Relaxed structures: Ti4CoPt3Si4

In Ti4CoPt3Si4, one Pt atom in 6 (site 2 of 3) was replaced by Ni, Pd or Ag. All runs used one cell of 24 atoms, in which the atoms and the lattice relaxed.

Ti4CoPt3Si4 (Pm), relaxed in r2SCAN:
{"group": "Pm", "cell": {"a": 6.292, "b": 3.75, "c": 7.253, "beta": 90.3}, "sites": [["Co", "1b", 0.3573, 0.5, 0.5596], ["Pt", "1a", 0.1535, 0, 0.069], ["Pt", "1a", 0.6451, 0, 0.4366], ["Pt", "1b", 0.8509, 0.5, 0.9357], ["Si", "1a", 0.2656, 0, 0.3919], ["Si", "1a", 0.7596, 0, 0.1242], ["Si", "1b", 0.2422, 0.5, 0.8595], ["Si", "1b", 0.7292, 0.5, 0.6242], ["Ti", "1a", 0.0285, 0, 0.6748], ["Ti", "1a", 0.5209, 0, 0.8176], ["Ti", "1b", 0.4674, 0.5, 0.1762], ["Ti", "1b", 0.9799, 0.5, 0.3308]]}

Ti4CoPt3Si4 (Pm), relaxed in PBEsol:
{"group": "Pm", "cell": {"a": 6.248, "b": 3.736, "c": 7.232, "beta": 90.31}, "sites": [["Co", "1b", 0.3563, 0.5, 0.5588], ["Pt", "1a", 0.1535, 0, 0.0674], ["Pt", "1a", 0.6452, 0, 0.4376], ["Pt", "1b", 0.8512, 0.5, 0.9367], ["Si", "1a", 0.2641, 0, 0.3909], ["Si", "1a", 0.7586, 0, 0.1249], ["Si", "1b", 0.2438, 0.5, 0.8592], ["Si", "1b", 0.7298, 0.5, 0.6248], ["Ti", "1a", 0.0289, 0, 0.6751], ["Ti", "1a", 0.5226, 0, 0.8178], ["Ti", "1b", 0.4673, 0.5, 0.1768], ["Ti", "1b", 0.9786, 0.5, 0.3299]]}

Ti4CoPt3Si4 (Pm), relaxed in r2SCAN+rVV10:
{"group": "Pm", "cell": {"a": 6.276, "b": 3.739, "c": 7.24, "beta": 90.31}, "sites": [["Co", "1b", 0.3573, 0.5, 0.5595], ["Pt", "1a", 0.1534, 0, 0.0688], ["Pt", "1a", 0.645, 0, 0.4367], ["Pt", "1b", 0.8511, 0.5, 0.9358], ["Si", "1a", 0.2653, 0, 0.3917], ["Si", "1a", 0.7593, 0, 0.1244], ["Si", "1b", 0.2425, 0.5, 0.8593], ["Si", "1b", 0.7293, 0.5, 0.6244], ["Ti", "1a", 0.0285, 0, 0.6747], ["Ti", "1a", 0.5214, 0, 0.8178], ["Ti", "1b", 0.4672, 0.5, 0.1762], ["Ti", "1b", 0.9796, 0.5, 0.3307]]}

Ti4CoPt3Si4 (Pm), relaxed in HSE06:
{"group": "Pm", "cell": {"a": 6.288, "b": 3.727, "c": 7.222, "beta": 90.35}, "sites": [["Co", "1b", 0.3618, 0.5, 0.5599], ["Pt", "1a", 0.1525, 0, 0.0686], ["Pt", "1a", 0.6435, 0, 0.4368], ["Pt", "1b", 0.8526, 0.5, 0.9363], ["Si", "1a", 0.2651, 0, 0.393], ["Si", "1a", 0.7578, 0, 0.1242], ["Si", "1b", 0.2425, 0.5, 0.8577], ["Si", "1b", 0.7304, 0.5, 0.6242], ["Ti", "1a", 0.027, 0, 0.6739], ["Ti", "1a", 0.5206, 0, 0.8178], ["Ti", "1b", 0.4661, 0.5, 0.1757], ["Ti", "1b", 0.9802, 0.5, 0.3318]]}

Ni substituting for Pt (site 2 of 3) in Ti4CoPt3Si4 (Pm), 1 in 6, relaxed in r2SCAN:
24
Lattice="-6.2664 3.7327 -0.0229 6.2664 3.7327 0.0229 -0.0266 3.7327 -7.1986" pbc="T T T"
Pt -0.971 5.577 -6.729
Pt -0.971 9.353 -6.729
Si 1.496 5.606 -6.18
Si 1.496 9.325 -6.18
Ti -3.031 7.465 -5.878
Ti 3.272 7.465 -5.876
Ti 0.153 3.733 -4.853
Ti 0.125 7.465 -4.846
Si 4.534 5.529 -4.426
Si -1.732 5.669 -4.449
Co -4.029 5.609 -4.032
Co 2.238 5.589 -4.009
Pt -2.22 3.733 -3.162
Ni -2.269 7.465 -3.174
Si 1.713 3.733 -2.822
Si 1.652 7.465 -2.824
Ti -0.134 1.858 -2.373
Ti -0.134 5.607 -2.373
Ti -3.33 5.608 -1.312
Ti 2.936 5.59 -1.289
Si 4.734 3.733 -0.979
Si -1.503 3.733 -0.89
Pt -5.302 3.733 -0.511
Pt 0.961 3.733 -0.488

Ni substituting for Pt (site 2 of 3) in Ti4CoPt3Si4 (Pm), 1 in 6, relaxed in PBEsol:
24
Lattice="-6.2237 3.7197 -0.0231 6.2237 3.7197 0.0231 -0.0268 3.7197 -7.1776" pbc="T T T"
Pt -0.964 5.558 -6.718
Pt -0.964 9.321 -6.718
Si 1.494 5.585 -6.159
Si 1.494 9.293 -6.159
Ti -3.002 7.439 -5.866
Ti 3.258 7.439 -5.86
Ti 0.153 3.72 -4.839
Ti 0.129 7.439 -4.837
Si 4.507 5.509 -4.417
Si -1.717 5.65 -4.44
Co -4.007 5.588 -4.016
Co 2.216 5.571 -3.993
Pt -2.205 3.72 -3.16
Ni -2.249 7.439 -3.169
Si 1.696 3.72 -2.807
Si 1.632 7.439 -2.809
Ti -0.139 1.855 -2.361
Ti -0.139 5.584 -2.361
Ti -3.31 5.585 -1.309
Ti 2.914 5.574 -1.286
Si 4.696 3.72 -0.98
Si -1.5 3.72 -0.892
Pt -5.268 3.72 -0.5
Pt 0.954 3.72 -0.476

Ni substituting for Pt (site 2 of 3) in Ti4CoPt3Si4 (Pm), 1 in 6, relaxed in r2SCAN+rVV10:
24
Lattice="-6.2499 3.7228 -0.0231 6.2499 3.7228 0.0231 -0.0268 3.7228 -7.1861" pbc="T T T"
Pt -0.968 5.562 -6.719
Pt -0.968 9.329 -6.719
Si 1.494 5.591 -6.168
Si 1.494 9.3 -6.168
Ti -3.021 7.446 -5.87
Ti 3.265 7.446 -5.866
Ti 0.152 3.723 -4.845
Ti 0.125 7.446 -4.838
Si 4.523 5.514 -4.419
Si -1.727 5.654 -4.442
Co -4.018 5.594 -4.024
Co 2.232 5.575 -4.001
Pt -2.214 3.723 -3.158
Ni -2.264 7.446 -3.168
Si 1.707 3.723 -2.816
Si 1.646 7.446 -2.818
Ti -0.136 1.853 -2.368
Ti -0.136 5.593 -2.368
Ti -3.322 5.592 -1.309
Ti 2.927 5.577 -1.286
Si 4.72 3.723 -0.979
Si -1.501 3.723 -0.89
Pt -5.289 3.723 -0.51
Pt 0.957 3.723 -0.486

Ni substituting for Pt (site 2 of 3) in Ti4CoPt3Si4 (Pm), 1 in 6, relaxed in HSE06:
24
Lattice="-6.2613 3.7089 -0.0238 6.2613 3.7089 0.0238 -0.0277 3.7089 -7.1713" pbc="T T T"
Pt -0.961 5.541 -6.708
Pt -0.961 9.295 -6.708
Si 1.498 5.573 -6.143
Si 1.498 9.263 -6.143
Ti -3.03 7.418 -5.861
Ti 3.271 7.418 -5.857
Ti 0.143 3.709 -4.83
Ti 0.118 7.418 -4.821
Si 4.533 5.488 -4.41
Si -1.729 5.638 -4.433
Co -4.005 5.571 -4.017
Co 2.256 5.555 -3.993
Pt -2.225 3.709 -3.157
Ni -2.281 7.418 -3.157
Si 1.706 3.709 -2.818
Si 1.649 7.418 -2.82
Ti -0.131 1.844 -2.371
Ti -0.131 5.574 -2.371
Ti -3.336 5.566 -1.302
Ti 2.925 5.56 -1.278
Si 4.719 3.709 -0.973
Si -1.51 3.709 -0.89
Pt -5.3 3.709 -0.507
Pt 0.953 3.709 -0.483

Pd substituting for Pt (site 2 of 3) in Ti4CoPt3Si4 (Pm), 1 in 6, relaxed in r2SCAN:
24
Lattice="-6.2898 3.7461 -0.0158 6.2898 3.7461 0.0158 -0.0182 3.7461 -7.2577" pbc="T T T"
Pt -0.954 5.615 -6.794
Pt -0.954 9.369 -6.794
Si 1.509 5.623 -6.232
Si 1.509 9.362 -6.232
Ti -3.025 7.492 -5.944
Ti 3.268 7.492 -5.923
Ti 0.169 3.746 -4.901
Ti 0.158 7.492 -4.901
Si -1.717 5.627 -4.532
Si 4.572 5.611 -4.517
Co -4.056 5.617 -4.07
Co 2.234 5.622 -4.054
Pt -2.238 3.746 -3.173
Pd -2.244 7.492 -3.176
Si 1.669 3.746 -2.844
Si 1.657 7.492 -2.843
Ti -0.132 1.874 -2.395
Ti -0.132 5.618 -2.395
Ti -3.356 5.616 -1.287
Ti 2.934 5.622 -1.271
Si -1.512 3.746 -0.904
Si 4.773 3.746 -0.898
Pt -5.317 3.746 -0.511
Pt 0.965 3.746 -0.499

Pd substituting for Pt (site 2 of 3) in Ti4CoPt3Si4 (Pm), 1 in 6, relaxed in PBEsol:
24
Lattice="-6.2438 3.7336 -0.0158 6.2438 3.7336 0.0158 -0.0181 3.7336 -7.2346" pbc="T T T"
Pt -0.946 5.597 -6.779
Pt -0.946 9.338 -6.779
Si 1.507 5.603 -6.211
Si 1.507 9.331 -6.211
Ti -2.994 7.467 -5.928
Ti 3.254 7.467 -5.906
Ti 0.169 3.734 -4.887
Ti 0.161 7.467 -4.889
Si -1.701 5.611 -4.521
Si 4.542 5.59 -4.505
Co -4.032 5.598 -4.052
Co 2.212 5.603 -4.036
Pt -2.221 3.734 -3.171
Pd -2.225 7.467 -3.172
Si 1.65 3.734 -2.828
Si 1.636 7.467 -2.828
Ti -0.137 1.87 -2.381
Ti -0.137 5.598 -2.381
Ti -3.332 5.596 -1.287
Ti 2.912 5.605 -1.272
Si -1.507 3.734 -0.906
Si 4.731 3.734 -0.902
Pt -5.281 3.734 -0.499
Pt 0.958 3.734 -0.485

Pd substituting for Pt (site 2 of 3) in Ti4CoPt3Si4 (Pm), 1 in 6, relaxed in r2SCAN+rVV10:
24
Lattice="-6.2732 3.7358 -0.0159 6.2732 3.7358 0.0159 -0.0184 3.7358 -7.245" pbc="T T T"
Pt -0.95 5.6 -6.783
Pt -0.95 9.343 -6.783
Si 1.507 5.607 -6.22
Si 1.507 9.336 -6.22
Ti -3.014 7.472 -5.935
Ti 3.262 7.472 -5.914
Ti 0.169 3.736 -4.892
Ti 0.158 7.472 -4.892
Si -1.712 5.613 -4.525
Si 4.561 5.595 -4.51
Co -4.045 5.601 -4.063
Co 2.228 5.606 -4.047
Pt -2.233 3.736 -3.168
Pd -2.239 7.472 -3.171
Si 1.663 3.736 -2.838
Si 1.651 7.472 -2.837
Ti -0.134 1.869 -2.39
Ti -0.134 5.603 -2.39
Ti -3.348 5.6 -1.285
Ti 2.926 5.607 -1.269
Si -1.51 3.736 -0.904
Si 4.758 3.736 -0.898
Pt -5.304 3.736 -0.509
Pt 0.962 3.736 -0.496

Pd substituting for Pt (site 2 of 3) in Ti4CoPt3Si4 (Pm), 1 in 6, relaxed in HSE06:
24
Lattice="-6.2849 3.7228 -0.0182 6.2849 3.7228 0.0182 -0.0211 3.7228 -7.2264" pbc="T T T"
Pt -0.945 5.58 -6.769
Pt -0.945 9.311 -6.769
Si 1.509 5.589 -6.192
Si 1.509 9.302 -6.192
Ti -3.026 7.446 -5.921
Ti 3.262 7.446 -5.899
Ti 0.157 3.723 -4.875
Ti 0.147 7.446 -4.873
Si -1.714 5.596 -4.513
Si 4.571 5.573 -4.495
Co -4.03 5.58 -4.056
Co 2.254 5.588 -4.038
Pt -2.245 3.723 -3.164
Pd -2.254 7.446 -3.16
Si 1.664 3.723 -2.839
Si 1.653 7.446 -2.839
Ti -0.13 1.86 -2.392
Ti -0.13 5.586 -2.392
Ti -3.361 5.579 -1.279
Ti 2.924 5.59 -1.261
Si -1.52 3.723 -0.902
Si 4.757 3.723 -0.892
Pt -5.318 3.723 -0.508
Pt 0.957 3.723 -0.495

Ag substituting for Pt (site 2 of 3) in Ti4CoPt3Si4 (Pm), 1 in 6, relaxed in r2SCAN:
24
Lattice="-6.3023 3.755 -0.0071 6.3023 3.755 0.0071 -0.0081 3.755 -7.2799" pbc="T T T"
Pt -0.931 5.638 -6.822
Pt -0.931 9.382 -6.822
Si 1.529 5.635 -6.249
Si 1.529 9.385 -6.249
Ti -3.012 7.51 -5.979
Ti 3.27 7.51 -5.94
Ti 0.189 3.755 -4.933
Ti 0.153 7.51 -4.923
Si -1.701 5.604 -4.576
Si 4.601 5.661 -4.569
Co -4.049 5.633 -4.071
Co 2.253 5.632 -4.064
Pt -2.248 3.755 -3.171
Ag -2.236 7.51 -3.177
Si 1.652 7.51 -2.861
Si 1.626 3.755 -2.849
Ti -0.129 1.88 -2.397
Ti -0.129 5.63 -2.397
Ti -3.369 5.616 -1.274
Ti 2.934 5.648 -1.267
Si -1.52 3.755 -0.908
Si 4.784 3.755 -0.854
Pt -5.324 3.755 -0.508
Pt 0.964 3.755 -0.5

Ag substituting for Pt (site 2 of 3) in Ti4CoPt3Si4 (Pm), 1 in 6, relaxed in PBEsol:
24
Lattice="-6.256 3.7408 -0.0066 6.256 3.7408 0.0066 -0.0075 3.7408 -7.2576" pbc="T T T"
Pt -0.924 5.616 -6.808
Pt -0.924 9.347 -6.808
Si 1.528 5.613 -6.228
Si 1.528 9.35 -6.228
Ti -2.981 7.482 -5.964
Ti 3.258 7.482 -5.924
Ti 0.189 3.741 -4.919
Ti 0.157 7.482 -4.912
Si -1.685 5.587 -4.563
Si 4.571 5.635 -4.557
Co -4.024 5.612 -4.052
Co 2.232 5.61 -4.045
Pt -2.23 3.741 -3.17
Ag -2.218 7.482 -3.173
Si 1.609 3.741 -2.834
Si 1.632 7.482 -2.845
Ti -0.134 1.874 -2.383
Ti -0.134 5.608 -2.383
Ti -3.345 5.595 -1.275
Ti 2.911 5.627 -1.268
Si -1.515 3.741 -0.911
Si 4.741 3.741 -0.86
Pt -5.288 3.741 -0.496
Pt 0.958 3.741 -0.486

Ag substituting for Pt (site 2 of 3) in Ti4CoPt3Si4 (Pm), 1 in 6, relaxed in r2SCAN+rVV10:
24
Lattice="-6.2843 3.7454 -0.0072 6.2843 3.7454 0.0072 -0.0082 3.7454 -7.2662" pbc="T T T"
Pt -0.928 5.623 -6.81
Pt -0.928 9.359 -6.81
Si 1.527 5.621 -6.236
Si 1.527 9.361 -6.236
Ti -3.002 7.491 -5.968
Ti 3.263 7.491 -5.93
Ti 0.189 3.745 -4.924
Ti 0.153 7.491 -4.914
Si -1.696 5.591 -4.568
Si 4.589 5.645 -4.561
Co -4.038 5.619 -4.062
Co 2.247 5.618 -4.054
Pt -2.242 3.745 -3.166
Ag -2.231 7.491 -3.172
Si 1.645 7.491 -2.854
Si 1.62 3.745 -2.842
Ti -0.131 1.874 -2.391
Ti -0.131 5.617 -2.391
Ti -3.36 5.603 -1.273
Ti 2.925 5.633 -1.265
Si -1.517 3.745 -0.908
Si 4.768 3.745 -0.855
Pt -5.31 3.745 -0.506
Pt 0.961 3.745 -0.497

Ag substituting for Pt (site 2 of 3) in Ti4CoPt3Si4 (Pm), 1 in 6, relaxed in HSE06:
24
Lattice="-6.292 3.7339 -0.0084 6.292 3.7339 0.0084 -0.0096 3.7339 -7.2565" pbc="T T T"
Pt -0.922 5.605 -6.805
Pt -0.922 9.331 -6.805
Si 1.532 5.604 -6.213
Si 1.532 9.331 -6.213
Ti -3.006 7.468 -5.959
Ti 3.264 7.468 -5.921
Ti 0.182 3.734 -4.916
Ti 0.142 7.468 -4.907
Si -1.697 5.571 -4.567
Si 4.595 5.63 -4.558
Co -4.028 5.597 -4.056
Co 2.264 5.604 -4.048
Pt -2.25 3.734 -3.161
Ag -2.24 7.468 -3.168
Si 1.643 7.468 -2.858
Si 1.619 3.734 -2.845
Ti -0.129 1.869 -2.394
Ti -0.129 5.598 -2.394
Ti -3.371 5.58 -1.268
Ti 2.921 5.621 -1.259
Si -1.525 3.734 -0.907
Si 4.767 3.734 -0.852
Pt -5.316 3.734 -0.506
Pt 0.961 3.734 -0.497
